Relaxed structures: LaIr2Si2

Films of LaIr2Si2 with (100) faces were cut to different thicknesses. Each has the bulk's composition, and bare surfaces. Indices refer to the conventional cell of the ordered crystal (P4/nmm). The in-plane lattice was held at the bulk's, and all atoms relaxed.

LaIr2Si2 (P4/nmm), relaxed in PBEsol (Quantum ESPRESSO):
{"group": "P4/nmm", "origin": 2, "cell": {"a": 4.174, "c": 9.919}, "sites": [["Ir", "2a", 0.25, 0.75, 0], ["Ir", "2c", 0.25, 0.25, 0.6266], ["La", "2c", 0.25, 0.25, 0.2559], ["Si", "2b", 0.25, 0.75, 0.5], ["Si", "2c", 0.25, 0.25, 0.8719]]}

The (100) surface of LaIr2Si2 (P4/nmm), 4.2 Å film, relaxed in PBEsol (Quantum ESPRESSO):
10
Lattice="4.1743 0 0 0 9.9184 0 0 0 15.0879" pbc="T T F"
Si 0 8.76 6.415
La 0 2.286 6.55
Si 2.087 5.099 6.591
Ir 0 6.32 6.633
Ir 2.087 9.801 6.615
Ir 0 0.118 8.473
Ir 2.087 3.599 8.455
Si 0 4.819 8.497
La 2.087 7.632 8.538
Si 2.087 1.158 8.673

The (100) surface of LaIr2Si2 (P4/nmm), 6.3 Å film, relaxed in PBEsol (Quantum ESPRESSO):
15
Lattice="4.1743 0 0 0 9.9184 0 0 0 17.1758" pbc="T T F"
Si 0 8.741 6.419
La 0 2.368 6.517
Ir 0 6.228 6.547
Si 2.087 5.027 6.558
Ir 2.087 9.834 6.685
Ir 0 0.089 8.588
Si 2.087 1.273 8.588
Ir 2.087 3.685 8.588
Si 0 4.987 8.588
La 2.087 7.446 8.588
Ir 2.087 9.834 10.491
Si 2.087 5.027 10.618
Ir 0 6.228 10.629
La 0 2.368 10.658
Si 0 8.741 10.757

The (100) surface of LaIr2Si2 (P4/nmm), 8.4 Å film, relaxed in PBEsol (Quantum ESPRESSO):
20
Lattice="4.1743 0 0 0 9.9184 0 0 0 19.2637" pbc="T T F"
Si 2.087 5.036 6.477
Ir 0 6.239 6.452
Si 0 8.739 6.473
La 0 2.372 6.558
Ir 2.087 9.842 6.746
Ir 2.087 3.737 8.533
Si 0 5.012 8.546
La 2.087 7.384 8.516
Ir 0 0.063 8.647
Si 2.087 1.307 8.643
Si 0 8.611 10.62
Ir 2.087 9.855 10.617
La 0 2.535 10.748
Si 2.087 4.907 10.718
Ir 0 6.181 10.73
Ir 0 0.077 12.518
La 2.087 7.547 12.706
Si 2.087 1.18 12.79
Ir 2.087 3.68 12.812
Si 0 4.883 12.787
